Relaxed structures: LaAuAl3

Hydrostatic pressure was applied to LaAuAl3. The atoms and the lattice relaxed at each pressure.

LaAuAl3 (I4mm), relaxed in LDA (Quantum ESPRESSO):
{"group": "I4mm", "cell": {"a": 4.309, "c": 10.739}, "sites": [["Al", "2a", 0, 0, 0.6016], ["Al", "4b", 0, 0.5, 0.25], ["Au", "2a", 0, 0, 0.372], ["La", "2a", 0, 0, 0.0103]]}

LaAuAl3 (I4mm), at 1.5 GPa, relaxed in PBEsol (VASP):
{"group": "I4mm", "cell": {"a": 4.315, "c": 10.807}, "sites": [["Al", "2a", 0, 0, 0.6017], ["Al", "4b", 0, 0.5, 0.2498], ["Au", "2a", 0, 0, 0.3729], ["La", "2a", 0, 0, 0.0097]]}

LaAuAl3 (I4mm), at 1.5 GPa, relaxed in LDA (Quantum ESPRESSO):
{"group": "I4mm", "cell": {"a": 4.285, "c": 10.697}, "sites": [["Al", "2a", 0, 0, 0.6019], ["Al", "4b", 0, 0.5, 0.2498], ["Au", "2a", 0, 0, 0.3724], ["La", "2a", 0, 0, 0.0102]]}

LaAuAl3 (I4mm), at 1.5 GPa, relaxed in r2SCAN+rVV10 (VASP):
{"group": "I4mm", "cell": {"a": 4.328, "c": 10.86}, "sites": [["Al", "2a", 0, 0, 0.6022], ["Al", "4b", 0, 0.5, 0.2496], ["Au", "2a", 0, 0, 0.3727], ["La", "2a", 0, 0, 0.0099]]}

LaAuAl3 (I4mm), at 3 GPa, relaxed in PBEsol (VASP):
{"group": "I4mm", "cell": {"a": 4.292, "c": 10.765}, "sites": [["Al", "2a", 0, 0, 0.602], ["Al", "4b", 0, 0.5, 0.2496], ["Au", "2a", 0, 0, 0.3732], ["La", "2a", 0, 0, 0.0096]]}

LaAuAl3 (I4mm), at 3 GPa, relaxed in LDA (Quantum ESPRESSO):
{"group": "I4mm", "cell": {"a": 4.264, "c": 10.659}, "sites": [["Al", "2a", 0, 0, 0.6021], ["Al", "4b", 0, 0.5, 0.2496], ["Au", "2a", 0, 0, 0.3727], ["La", "2a", 0, 0, 0.01]]}

LaAuAl3 (I4mm), at 3 GPa, relaxed in r2SCAN+rVV10 (VASP):
{"group": "I4mm", "cell": {"a": 4.305, "c": 10.817}, "sites": [["Al", "2a", 0, 0, 0.6024], ["Al", "4b", 0, 0.5, 0.2494], ["Au", "2a", 0, 0, 0.373], ["La", "2a", 0, 0, 0.0098]]}

LaAuAl3 (I4mm), at 6 GPa, relaxed in PBEsol (VASP):
{"group": "I4mm", "cell": {"a": 4.249, "c": 10.69}, "sites": [["Al", "2a", 0, 0, 0.6023], ["Al", "4b", 0, 0.5, 0.2492], ["Au", "2a", 0, 0, 0.3738], ["La", "2a", 0, 0, 0.0094]]}

LaAuAl3 (I4mm), at 6 GPa, relaxed in LDA (Quantum ESPRESSO):
{"group": "I4mm", "cell": {"a": 4.223, "c": 10.588}, "sites": [["Al", "2a", 0, 0, 0.6026], ["Al", "4b", 0, 0.5, 0.2492], ["Au", "2a", 0, 0, 0.3733], ["La", "2a", 0, 0, 0.0098]]}

LaAuAl3 (I4mm), at 6 GPa, relaxed in r2SCAN+rVV10 (VASP):
{"group": "I4mm", "cell": {"a": 4.264, "c": 10.738}, "sites": [["Al", "2a", 0, 0, 0.6027], ["Al", "4b", 0, 0.5, 0.249], ["Au", "2a", 0, 0, 0.3736], ["La", "2a", 0, 0, 0.0097]]}

LaAuAl3 (I4mm), at 6 GPa, relaxed in BLYP (SIESTA):
{"group": "I4mm", "cell": {"a": 4.351, "c": 10.999}, "sites": [["Al", "2a", 0, 0, 0.6042], ["Al", "4b", 0, 0.5, 0.2478], ["Au", "2a", 0, 0, 0.3749], ["La", "2a", 0, 0, 0.0092]]}
